Relaxed structures: Mg6Si2NF

Biaxial strain was applied to Mg6Si2NF in the (111) plane. Positive strain is tensile. The atoms and the rest of the lattice relaxed, so that the only stress is the imposed one.

Mg6Si2NF (Fm-3m), unstable to distortion according to a learned potential, relaxed in SG4 (VASP):
{"group": "Fm-3m", "cell": {"a": 8.516}, "sites": [["F", "4b", 0, 0, 0.5], ["Mg", "24e", 0, 0, 0.2417], ["N", "4a", 0, 0, 0], ["Si", "8c", 0.25, 0.25, 0.25]]}

Mg6Si2NF (Fm-3m), unstable to distortion according to a learned potential, relaxed in LDA (VASP):
{"group": "Fm-3m", "cell": {"a": 8.435}, "sites": [["F", "4b", 0, 0, 0.5], ["Mg", "24e", 0, 0, 0.2422], ["N", "4a", 0, 0, 0], ["Si", "8c", 0.25, 0.25, 0.25]]}

Mg6Si2NF (Fm-3m), unstable to distortion according to a learned potential, relaxed in TPSS (VASP):
{"group": "Fm-3m", "cell": {"a": 8.58}, "sites": [["F", "4b", 0, 0, 0.5], ["Mg", "24e", 0, 0, 0.2416], ["N", "4a", 0, 0, 0], ["Si", "8c", 0.25, 0.25, 0.25]]}

Mg6Si2NF (Fm-3m), unstable to distortion according to a learned potential, relaxed in HSE06 (our DFT code):
{"group": "Fm-3m", "cell": {"a": 8.524}, "sites": [["F", "4b", 0, 0, 0.5], ["Mg", "24e", 0, 0, 0.2413], ["N", "4a", 0, 0, 0], ["Si", "8c", 0.25, 0.25, 0.25]]}

Mg6Si2NF (Fm-3m), unstable to distortion according to a learned potential, relaxed in B3LYP (VASP):
{"group": "Fm-3m", "cell": {"a": 8.562}, "sites": [["F", "4b", 0, 0, 0.5], ["Mg", "24e", 0, 0, 0.241], ["N", "4a", 0, 0, 0], ["Si", "8c", 0.25, 0.25, 0.25]]}

Mg6Si2NF (Fm-3m), unstable to distortion according to a learned potential, relaxed in BLYP (SIESTA):
{"group": "Fm-3m", "cell": {"a": 8.728}, "sites": [["F", "4b", 0, 0, 0.5], ["Mg", "24e", 0, 0, 0.2415], ["N", "4a", 0, 0, 0], ["Si", "8c", 0.25, 0.25, 0.25]]}

Mg6Si2NF (Fm-3m), -1.6% biaxial strain in the (111) plane, relaxed in r2SCAN (our DFT code):
{"group": "R-3m", "cell": {"a": 5.93, "c": 14.894}, "sites": [["F", "3b", 0, 0, 0.5], ["Mg", "18h", 0.01, 0.505, 0.7468], ["N", "3a", 0, 0, 0], ["Si", "6c", 0, 0, 0.2495]]}

Mg6Si2NF (Fm-3m), -1.6% biaxial strain in the (111) plane, relaxed in PBEsol (our DFT code):
{"group": "R-3m", "cell": {"a": 5.937, "c": 14.935}, "sites": [["F", "3b", 0, 0, 0.5], ["Mg", "18h", 0.0095, 0.5048, 0.7469], ["N", "3a", 0, 0, 0], ["Si", "6c", 0, 0, 0.2495]]}

Mg6Si2NF (Fm-3m), -1.6% biaxial strain in the (111) plane, relaxed in SG4 (VASP):
{"group": "R-3m", "cell": {"a": 5.925, "c": 14.901}, "sites": [["F", "3b", 0, 0, 0.5], ["Mg", "18h", 0.0096, 0.5048, 0.7469], ["N", "3a", 0, 0, 0], ["Si", "6c", 0, 0, 0.2495]]}

Mg6Si2NF (Fm-3m), -1.6% biaxial strain in the (111) plane, relaxed in LDA (VASP):
{"group": "R-3m", "cell": {"a": 5.869, "c": 14.766}, "sites": [["F", "3b", 0, 0, 0.5], ["Mg", "18h", 0.009, 0.5045, 0.7471], ["N", "3a", 0, 0, 0], ["Si", "6c", 0, 0, 0.2495]]}

Mg6Si2NF (Fm-3m), -1.6% biaxial strain in the (111) plane, relaxed in TPSS (VASP):
{"group": "R-3m", "cell": {"a": 5.971, "c": 15.011}, "sites": [["F", "3b", 0, 0, 0.5], ["Mg", "18h", 0.0096, 0.5048, 0.7468], ["N", "3a", 0, 0, 0], ["Si", "6c", 0, 0, 0.2495]]}

Mg6Si2NF (Fm-3m), -1.6% biaxial strain in the (111) plane, relaxed in HSE06 (our DFT code):
{"group": "R-3m", "cell": {"a": 5.931, "c": 14.904}, "sites": [["F", "3b", 0, 0, 0.5], ["Mg", "18h", 0.01, 0.505, 0.7468], ["N", "3a", 0, 0, 0], ["Si", "6c", 0, 0, 0.2495]]}

Mg6Si2NF (Fm-3m), -1.6% biaxial strain in the (111) plane, relaxed in B3LYP (VASP):
{"group": "R-3m", "cell": {"a": 5.958, "c": 14.988}, "sites": [["F", "3b", 0, 0, 0.5], ["Mg", "18h", 0.0102, 0.5051, 0.7466], ["N", "3a", 0, 0, 0], ["Si", "6c", 0, 0, 0.2496]]}

Mg6Si2NF (Fm-3m), -1.6% biaxial strain in the (111) plane, relaxed in BLYP (SIESTA):
{"group": "R-3m", "cell": {"a": 6.073, "c": 15.306}, "sites": [["F", "3b", 0, 0, 0.5], ["Mg", "18h", 0.0095, 0.5047, 0.7466], ["N", "3a", 0, 0, 0], ["Si", "6c", 0, 0, 0.2495]]}

Mg6Si2NF (Fm-3m), -0.8% biaxial strain in the (111) plane, relaxed in r2SCAN (our DFT code):
{"group": "R-3m", "cell": {"a": 5.978, "c": 14.824}, "sites": [["F", "3b", 0, 0, 0.5], ["Mg", "18h", 0.0107, 0.5053, 0.747], ["N", "3a", 0, 0, 0], ["Si", "6c", 0, 0, 0.2497]]}

Mg6Si2NF (Fm-3m), -0.8% biaxial strain in the (111) plane, relaxed in PBEsol (our DFT code):
{"group": "R-3m", "cell": {"a": 5.985, "c": 14.855}, "sites": [["F", "3b", 0, 0, 0.5], ["Mg", "18h", 0.0102, 0.5051, 0.7471], ["N", "3a", 0, 0, 0], ["Si", "6c", 0, 0, 0.2497]]}

Mg6Si2NF (Fm-3m), -0.8% biaxial strain in the (111) plane, relaxed in SG4 (VASP):
{"group": "R-3m", "cell": {"a": 5.974, "c": 14.824}, "sites": [["F", "3b", 0, 0, 0.5], ["Mg", "18h", 0.0104, 0.5052, 0.7471], ["N", "3a", 0, 0, 0], ["Si", "6c", 0, 0, 0.2497]]}

Mg6Si2NF (Fm-3m), -0.8% biaxial strain in the (111) plane, relaxed in LDA (VASP):
{"group": "R-3m", "cell": {"a": 5.917, "c": 14.686}, "sites": [["F", "3b", 0, 0, 0.5], ["Mg", "18h", 0.0097, 0.5049, 0.7472], ["N", "3a", 0, 0, 0], ["Si", "6c", 0, 0, 0.2497]]}

Mg6Si2NF (Fm-3m), -0.8% biaxial strain in the (111) plane, relaxed in TPSS (VASP):
{"group": "R-3m", "cell": {"a": 6.019, "c": 14.933}, "sites": [["F", "3b", 0, 0, 0.5], ["Mg", "18h", 0.0104, 0.5052, 0.747], ["N", "3a", 0, 0, 0], ["Si", "6c", 0, 0, 0.2497]]}

Mg6Si2NF (Fm-3m), -0.8% biaxial strain in the (111) plane, relaxed in HSE06 (our DFT code):
{"group": "R-3m", "cell": {"a": 5.979, "c": 14.832}, "sites": [["F", "3b", 0, 0, 0.5], ["Mg", "18h", 0.0108, 0.5054, 0.7469], ["N", "3a", 0, 0, 0], ["Si", "6c", 0, 0, 0.2498]]}

Mg6Si2NF (Fm-3m), -0.8% biaxial strain in the (111) plane, relaxed in B3LYP (VASP):
{"group": "R-3m", "cell": {"a": 6.006, "c": 14.906}, "sites": [["F", "3b", 0, 0, 0.5], ["Mg", "18h", 0.011, 0.5055, 0.7468], ["N", "3a", 0, 0, 0], ["Si", "6c", 0, 0, 0.2498]]}

Mg6Si2NF (Fm-3m), -0.8% biaxial strain in the (111) plane, relaxed in BLYP (SIESTA):
{"group": "R-3m", "cell": {"a": 6.122, "c": 15.208}, "sites": [["F", "3b", 0, 0, 0.5], ["Mg", "18h", 0.0104, 0.5052, 0.7469], ["N", "3a", 0, 0, 0], ["Si", "6c", 0, 0, 0.2498]]}

Mg6Si2NF (Fm-3m), +0.8% biaxial strain in the (111) plane, relaxed in r2SCAN (our DFT code):
{"group": "R-3m", "cell": {"a": 6.075, "c": 14.703}, "sites": [["F", "3b", 0, 0, 0.5], ["Mg", "18h", 0.0122, 0.5061, 0.7473], ["N", "3a", 0, 0, 0], ["Si", "6c", 0, 0, 0.2502]]}

Mg6Si2NF (Fm-3m), +0.8% biaxial strain in the (111) plane, relaxed in PBEsol (our DFT code):
{"group": "R-3m", "cell": {"a": 6.082, "c": 14.708}, "sites": [["F", "3b", 0, 0, 0.5], ["Mg", "18h", 0.0118, 0.5059, 0.7474], ["N", "3a", 0, 0, 0], ["Si", "6c", 0, 0, 0.2503]]}

Mg6Si2NF (Fm-3m), +0.8% biaxial strain in the (111) plane, relaxed in SG4 (VASP):
{"group": "R-3m", "cell": {"a": 6.07, "c": 14.68}, "sites": [["F", "3b", 0, 0, 0.5], ["Mg", "18h", 0.0119, 0.5059, 0.7474], ["N", "3a", 0, 0, 0], ["Si", "6c", 0, 0, 0.2503]]}

Mg6Si2NF (Fm-3m), +0.8% biaxial strain in the (111) plane, relaxed in LDA (VASP):
{"group": "R-3m", "cell": {"a": 6.012, "c": 14.537}, "sites": [["F", "3b", 0, 0, 0.5], ["Mg", "18h", 0.0112, 0.5056, 0.7476], ["N", "3a", 0, 0, 0], ["Si", "6c", 0, 0, 0.2503]]}

Mg6Si2NF (Fm-3m), +0.8% biaxial strain in the (111) plane, relaxed in TPSS (VASP):
{"group": "R-3m", "cell": {"a": 6.116, "c": 14.79}, "sites": [["F", "3b", 0, 0, 0.5], ["Mg", "18h", 0.012, 0.506, 0.7474], ["N", "3a", 0, 0, 0], ["Si", "6c", 0, 0, 0.2503]]}

Mg6Si2NF (Fm-3m), +0.8% biaxial strain in the (111) plane, relaxed in HSE06 (our DFT code):
{"group": "R-3m", "cell": {"a": 6.075, "c": 14.697}, "sites": [["F", "3b", 0, 0, 0.5], ["Mg", "18h", 0.0124, 0.5062, 0.7473], ["N", "3a", 0, 0, 0], ["Si", "6c", 0, 0, 0.2502]]}

Mg6Si2NF (Fm-3m), +0.8% biaxial strain in the (111) plane, relaxed in B3LYP (VASP):
{"group": "R-3m", "cell": {"a": 6.103, "c": 14.756}, "sites": [["F", "3b", 0, 0, 0.5], ["Mg", "18h", 0.0129, 0.5064, 0.7473], ["N", "3a", 0, 0, 0], ["Si", "6c", 0, 0, 0.2502]]}

Mg6Si2NF (Fm-3m), +0.8% biaxial strain in the (111) plane, relaxed in BLYP (SIESTA):
{"group": "R-3m", "cell": {"a": 6.221, "c": 15.028}, "sites": [["F", "3b", 0, 0, 0.5], ["Mg", "18h", 0.0124, 0.5062, 0.7475], ["N", "3a", 0, 0, 0], ["Si", "6c", 0, 0, 0.2502]]}

Mg6Si2NF (Fm-3m), +1.6% biaxial strain in the (111) plane, relaxed in r2SCAN (our DFT code):
{"group": "R-3m", "cell": {"a": 6.123, "c": 14.646}, "sites": [["F", "3b", 0, 0, 0.5], ["Mg", "18h", 0.0131, 0.5065, 0.7475], ["N", "3a", 0, 0, 0], ["Si", "6c", 0, 0, 0.2505]]}

Mg6Si2NF (Fm-3m), +1.6% biaxial strain in the (111) plane, relaxed in PBEsol (our DFT code):
{"group": "R-3m", "cell": {"a": 6.13, "c": 14.64}, "sites": [["F", "3b", 0, 0, 0.5], ["Mg", "18h", 0.0126, 0.5063, 0.7476], ["N", "3a", 0, 0, 0], ["Si", "6c", 0, 0, 0.2505]]}

Mg6Si2NF (Fm-3m), +1.6% biaxial strain in the (111) plane, relaxed in SG4 (VASP):
{"group": "R-3m", "cell": {"a": 6.118, "c": 14.614}, "sites": [["F", "3b", 0, 0, 0.5], ["Mg", "18h", 0.0127, 0.5063, 0.7476], ["N", "3a", 0, 0, 0], ["Si", "6c", 0, 0, 0.2505]]}

Mg6Si2NF (Fm-3m), +1.6% biaxial strain in the (111) plane, relaxed in LDA (VASP):
{"group": "R-3m", "cell": {"a": 6.06, "c": 14.469}, "sites": [["F", "3b", 0, 0, 0.5], ["Mg", "18h", 0.012, 0.506, 0.7477], ["N", "3a", 0, 0, 0], ["Si", "6c", 0, 0, 0.2505]]}

Mg6Si2NF (Fm-3m), +1.6% biaxial strain in the (111) plane, relaxed in TPSS (VASP):
{"group": "R-3m", "cell": {"a": 6.165, "c": 14.723}, "sites": [["F", "3b", 0, 0, 0.5], ["Mg", "18h", 0.0129, 0.5064, 0.7476], ["N", "3a", 0, 0, 0], ["Si", "6c", 0, 0, 0.2505]]}

Mg6Si2NF (Fm-3m), +1.6% biaxial strain in the (111) plane, relaxed in HSE06 (our DFT code):
{"group": "R-3m", "cell": {"a": 6.124, "c": 14.637}, "sites": [["F", "3b", 0, 0, 0.5], ["Mg", "18h", 0.0133, 0.5066, 0.7475], ["N", "3a", 0, 0, 0], ["Si", "6c", 0, 0, 0.2504]]}

Mg6Si2NF (Fm-3m), +1.6% biaxial strain in the (111) plane, relaxed in B3LYP (VASP):
{"group": "R-3m", "cell": {"a": 6.151, "c": 14.688}, "sites": [["F", "3b", 0, 0, 0.5], ["Mg", "18h", 0.0139, 0.5069, 0.7475], ["N", "3a", 0, 0, 0], ["Si", "6c", 0, 0, 0.2504]]}

Mg6Si2NF (Fm-3m), +1.6% biaxial strain in the (111) plane, relaxed in BLYP (SIESTA):
{"group": "R-3m", "cell": {"a": 6.27, "c": 14.954}, "sites": [["F", "3b", 0, 0, 0.5], ["Mg", "18h", 0.0134, 0.5067, 0.7477], ["N", "3a", 0, 0, 0], ["Si", "6c", 0, 0, 0.2504]]}

Mg6Si2NF (Fm-3m), +1.6% biaxial strain in the (111) plane, other dimensions held, relaxed in r2SCAN (our DFT code):
{"group": "R-3m", "cell": {"a": 6.123, "c": 14.761}, "sites": [["F", "3b", 0, 0, 0.5], ["Mg", "18h", 0.013, 0.5065, 0.7473], ["N", "3a", 0, 0, 0], ["Si", "6c", 0, 0, 0.2503]]}

Mg6Si2NF (Fm-3m), +1.6% biaxial strain in the (111) plane, other dimensions held, relaxed in PBEsol (our DFT code):
{"group": "R-3m", "cell": {"a": 6.13, "c": 14.78}, "sites": [["F", "3b", 0, 0, 0.5], ["Mg", "18h", 0.0125, 0.5062, 0.7474], ["N", "3a", 0, 0, 0], ["Si", "6c", 0, 0, 0.2503]]}

Mg6Si2NF (Fm-3m), +1.6% biaxial strain in the (111) plane, other dimensions held, relaxed in SG4 (VASP):
{"group": "R-3m", "cell": {"a": 6.118, "c": 14.75}, "sites": [["F", "3b", 0, 0, 0.5], ["Mg", "18h", 0.0126, 0.5063, 0.7473], ["N", "3a", 0, 0, 0], ["Si", "6c", 0, 0, 0.2503]]}

Mg6Si2NF (Fm-3m), +1.6% biaxial strain in the (111) plane, other dimensions held, relaxed in LDA (VASP):
{"group": "R-3m", "cell": {"a": 6.06, "c": 14.61}, "sites": [["F", "3b", 0, 0, 0.5], ["Mg", "18h", 0.0119, 0.506, 0.7475], ["N", "3a", 0, 0, 0], ["Si", "6c", 0, 0, 0.2503]]}

Mg6Si2NF (Fm-3m), +1.6% biaxial strain in the (111) plane, other dimensions held, relaxed in TPSS (VASP):
{"group": "R-3m", "cell": {"a": 6.165, "c": 14.863}, "sites": [["F", "3b", 0, 0, 0.5], ["Mg", "18h", 0.0127, 0.5064, 0.7474], ["N", "3a", 0, 0, 0], ["Si", "6c", 0, 0, 0.2503]]}

Mg6Si2NF (Fm-3m), +1.6% biaxial strain in the (111) plane, other dimensions held, relaxed in HSE06 (our DFT code):
{"group": "R-3m", "cell": {"a": 6.124, "c": 14.763}, "sites": [["F", "3b", 0, 0, 0.5], ["Mg", "18h", 0.0131, 0.5066, 0.7472], ["N", "3a", 0, 0, 0], ["Si", "6c", 0, 0, 0.2503]]}

Mg6Si2NF (Fm-3m), +1.6% biaxial strain in the (111) plane, other dimensions held, relaxed in B3LYP (VASP):
{"group": "R-3m", "cell": {"a": 6.151, "c": 14.83}, "sites": [["F", "3b", 0, 0, 0.5], ["Mg", "18h", 0.0137, 0.5069, 0.7472], ["N", "3a", 0, 0, 0], ["Si", "6c", 0, 0, 0.2502]]}

Mg6Si2NF (Fm-3m), +1.6% biaxial strain in the (111) plane, other dimensions held, relaxed in BLYP (SIESTA):
{"group": "R-3m", "cell": {"a": 6.27, "c": 15.117}, "sites": [["F", "3b", 0, 0, 0.5], ["Mg", "18h", 0.013, 0.5065, 0.7473], ["N", "3a", 0, 0, 0], ["Si", "6c", 0, 0, 0.2503]]}
